Relaxed structures: NaCd2InSe2S2

In NaCd2InSe2S2, every Na atom was replaced by Li, K or Ag. Each began in the structure of NaCd2InSe2S2, and the atoms and the lattice relaxed within its symmetry.

NaCd2InSe2S2 (Fmm2), relaxed in rMS-RPBEl (VASP):
{"group": "Fmm2", "cell": {"a": 8.786, "b": 8.957, "c": 11.727}, "sites": [["Cd", "8b", 0.25, 0.25, 0.2559], ["In", "4a", 0, 0, 0.4988], ["Na", "4a", 0, 0, 0.9824], ["S", "8c", 0, 0.2264, 0.3735], ["Se", "8d", 0.2392, 0, 0.63]]}

LiCd2InSe2S2 (Fmm2), relaxed in PBEsol (our DFT code):
{"group": "Fmm2", "cell": {"a": 8.296, "b": 8.348, "c": 11.63}, "sites": [["Cd", "8b", 0.25, 0.25, 0.2565], ["In", "4a", 0, 0, 0.4997], ["Li", "4a", 0, 0, 0.9853], ["S", "8c", 0, 0.248, 0.3808], ["Se", "8d", 0.2392, 0, 0.1202]]}

LiCd2InSe2S2 (Fmm2), relaxed in rMS-RPBEl (VASP):
{"group": "Fmm2", "cell": {"a": 8.498, "b": 8.522, "c": 11.831}, "sites": [["Cd", "8b", 0.25, 0.25, 0.2561], ["In", "4a", 0, 0, 0.499], ["Li", "4a", 0, 0, 0.987], ["S", "8c", 0, 0.245, 0.3803], ["Se", "8d", 0.2445, 0, 0.1206]]}

KCd2InSe2S2 (Fmm2), relaxed in PBEsol (our DFT code):
{"group": "Fmm2", "cell": {"a": 8.908, "b": 9.627, "c": 10.587}, "sites": [["Cd", "8b", 0.25, 0.25, 0.2573], ["In", "4a", 0, 0, 0.5026], ["K", "4a", 0, 0, 0.9522], ["S", "8c", 0, 0.2095, 0.3692], ["Se", "8d", 0.2326, 0, 0.6462]]}

KCd2InSe2S2 (Fmm2), relaxed in rMS-RPBEl (VASP) (doubtful: it relaxed to a cell whose proportions differ from the given one's by over 8%):
{"group": "Fmm2", "cell": {"a": 9.146, "b": 9.652, "c": 11.126}, "sites": [["Cd", "8b", 0.25, 0.25, 0.2566], ["In", "4a", 0, 0, 0.5003], ["K", "4a", 0, 0, 0.9654], ["S", "8c", 0, 0.207, 0.366], ["Se", "8d", 0.2242, 0, 0.6445]]}

AgCd2InSe2S2 (Fmm2), relaxed in PBEsol (our DFT code):
{"group": "Fmm2", "cell": {"a": 8.399, "b": 8.4, "c": 11.749}, "sites": [["Ag", "4a", 0, 0, 0.0166], ["Cd", "8b", 0.25, 0.25, 0.2427], ["In", "4a", 0, 0, 0.4996], ["S", "8d", 0.2427, 0, 0.6222], ["Se", "8c", 0, 0.245, 0.8769]]}

AgCd2InSe2S2 (Fmm2), relaxed in rMS-RPBEl (VASP):
{"group": "Fmm2", "cell": {"a": 8.579, "b": 8.585, "c": 11.919}, "sites": [["Ag", "4a", 0, 0, 0.0143], ["Cd", "8b", 0.25, 0.25, 0.2433], ["In", "4a", 0, 0, 0.5004], ["S", "8d", 0.2403, 0, 0.6222], ["Se", "8c", 0, 0.2489, 0.8771]]}

AgCd2InSe2S2 (Fmm2), held on the lattice of NaCd2InSe2S2, relaxed in r2SCAN (our DFT code):
{"group": "Fmm2", "cell": {"a": 8.673, "b": 8.858, "c": 11.54}, "sites": [["Ag", "4a", 0, 0, 0.9843], ["Cd", "8b", 0.25, 0.25, 0.2561], ["In", "4a", 0, 0, 0.4978], ["S", "8c", 0, 0.2383, 0.3782], ["Se", "8d", 0.2487, 0, 0.6246]]}

AgCd2InSe2S2 (Fmm2), held on the lattice of NaCd2InSe2S2, relaxed in PBEsol (our DFT code):
{"group": "Fmm2", "cell": {"a": 8.588, "b": 8.809, "c": 11.493}, "sites": [["Ag", "4a", 0, 0, 0.9846], ["Cd", "8b", 0.25, 0.25, 0.2559], ["In", "4a", 0, 0, 0.4973], ["S", "8c", 0, 0.2422, 0.3788], ["Se", "8d", 0.2481, 0, 0.1243]]}

AgCd2InSe2S2 (Fmm2), held on the lattice of NaCd2InSe2S2, relaxed in rMS-RPBEl (VASP):
{"group": "Fmm2", "cell": {"a": 8.785, "b": 8.955, "c": 11.735}, "sites": [["Ag", "4a", 0, 0, 0.9911], ["Cd", "8b", 0.25, 0.25, 0.2553], ["In", "4a", 0, 0, 0.4956], ["S", "8c", 0, 0.2386, 0.3777], ["Se", "8d", 0.247, 0, 0.6236]]}
